Relaxed structures: GaLuO3

In GaLuO3, a fraction x of the Lu atoms was replaced by In. Every composition used one cell of 20 atoms with 4 of these sites, and the atoms and the lattice relaxed.

Ga2LuInO6 (R3), relaxed in PBEsol:
{"group": "R3", "cell": {"a": 5.384, "c": 13.958}, "sites": [["Ga", "3a", 0, 0, 0.4992], ["Ga", "3a", 0, 0, 0.6984], ["In", "3a", 0, 0, 0.0055], ["Lu", "3a", 0, 0, 0.2861], ["O", "9b", 0.0102, 0.3037, 0.4122], ["O", "9b", 0.0328, 0.7374, 0.5914]]}
